Relaxed structures: CaMnCl4

Sheets with different numbers of (100) layers were taken from layered CaMnCl4, stacked as in the bulk. Indices refer to the conventional cell of the ordered crystal (P2/m). On the hexagonal axes of the simpler crystal in which Ca and Mn aren't told apart, (100) is of the type {0001}. Each sheet stands free in vacuum, and its atoms and in-plane lattice relaxed.

CaMnCl4 (P2/m), spin-polarized, relaxed in rVV10:
{"group": "P2/m", "cell": {"a": 5.747, "b": 3.881, "c": 6.727, "beta": 90.21}, "sites": [["Ca", "1a", 0, 0, 0], ["Cl", "2m", 0.2415, 0, 0.3512], ["Cl", "2n", 0.2518, 0.5, 0.8151], ["Mn", "1f", 0, 0.5, 0.5]]}

A sheet of CaMnCl4 (P2/m), 1 layer, spin-polarized, relaxed in r2SCAN+rVV10:
6
Lattice="6.6893 0 0 0 3.8541 0 0 0 15.8949" pbc="T T F"
Cl 5.434 1.927 6.52
Cl 2.348 0 6.56
Ca 0 0 7.947
Mn 3.345 1.927 7.947
Cl 4.341 0 9.335
Cl 1.255 1.927 9.374

A sheet of CaMnCl4 (P2/m), 1 layer, spin-polarized, relaxed in rVV10:
6
Lattice="6.7126 0 0 0 3.8816 0 0 0 15.8949" pbc="T T F"
Cl 2.355 0 6.542
Cl 5.459 1.941 6.505
Ca 0 0 7.947
Mn 3.356 1.941 7.947
Cl 4.357 0 9.353
Cl 1.253 1.941 9.39

A sheet of CaMnCl4 (P2/m), 2 layers, spin-polarized, relaxed in r2SCAN+rVV10:
12
Lattice="6.6907 0 0 0 3.8525 0 0 0 21.6423" pbc="T T F"
Cl 2.35 0 6.523
Cl 5.436 1.926 6.478
Ca 0.001 0 7.904
Mn 3.348 1.926 7.911
Cl 4.345 0 9.287
Cl 1.252 1.926 9.339
Cl 5.459 1.926 12.304
Cl 2.366 0 12.355
Ca 0.02 0 13.738
Mn 3.363 1.926 13.731
Cl 4.361 0 15.12
Cl 1.275 1.926 15.164

A sheet of CaMnCl4 (P2/m), 2 layers, spin-polarized, relaxed in rVV10:
12
Lattice="6.7179 0 0 0 3.8807 0 0 0 21.6423" pbc="T T F"
Cl 2.36 0 6.531
Cl 5.466 1.94 6.488
Ca 0.003 0 7.928
Mn 3.363 1.94 7.937
Cl 4.366 0 9.327
Cl 1.25 1.94 9.379
Cl 2.372 0 12.316
Cl 5.489 1.94 12.263
Ca 0.018 0 13.715
Mn 3.376 1.94 13.705
Cl 4.379 0 15.111
Cl 1.272 1.94 15.155
